Computed properties of Hf2CoPt3Si4 (P-4m2)

Hf2CoPt3Si4 was modelled from Hf2CoNi3Si4 (P-4m2; itself made from HfNi2Si2 by substitution) by replacing Ni by Pt.

We optimised the atoms and lattice with plane-wave PBE in Quantum ESPRESSO, keeping the symmetry. We then ran r2SCAN (VASP) on the result. For comparison we relaxed it with the machine-learned potential PET-OMat-S and PBEsol (VASP).

Computing times, on virtual CPUs of a shared server
Method | k-points | One run
PBE (Quantum ESPRESSO) | 8×8×3 | 3.4 min on 8 CPUs
PBEsol (VASP) | 8×8×3 | not given
r2SCAN (VASP) | 8×8×3 | not given
PET-OMat-S | n/a | under 1 s on 1 CPU
One run is the wall time to compute the 10-atom cell from scratch, at fixed geometry with those k-points, plus any analysis of its bands, orbitals and charges, which differs between methods.

The density of states is a broadened average over interpolated bands, and can be 20% or more from the value at the Fermi level itself. The spins were started parallel, and another order may lie lower.

data_Hf2CoPt3Si4
_symmetry_space_group_name_H-M 'P-4m2'
_symmetry_Int_Tables_number 115
_cell_length_a 3.9
_cell_length_b 3.9
_cell_length_c 10.136
_cell_angle_alpha 90
_cell_angle_beta 90
_cell_angle_gamma 90
loop_
_atom_site_label
_atom_site_fract_x
_atom_site_fract_y
_atom_site_fract_z
Si1 0.5 0 0.1454
Si2 0.5 0 0.3682
Co1 0.5 0.5 0.5
Pt1 0.5 0.5 0
Pt2 0 0 0
Pt3 0 0 0.5
Hf1 0 0.5 0.2603

At 0 K, PET-OMat-S finds a vibration that is very soft or unstable.

Property | PBE | PET-OMat-S | r2SCAN | PBEsol
Formation energy (eV/atom) | −0.722 | −0.749 | n/a | −0.798
Spin moment per atom (μB) | 0.05 | n/a | 0.07 | 0.04
Volume per atom (Å³) | 15.42 | 15.33 | n/a | 14.96
Density of states at E_F (states/eV per atom) | 0.56 | n/a | 0.45 | 0.55

It has no band gap in PBE.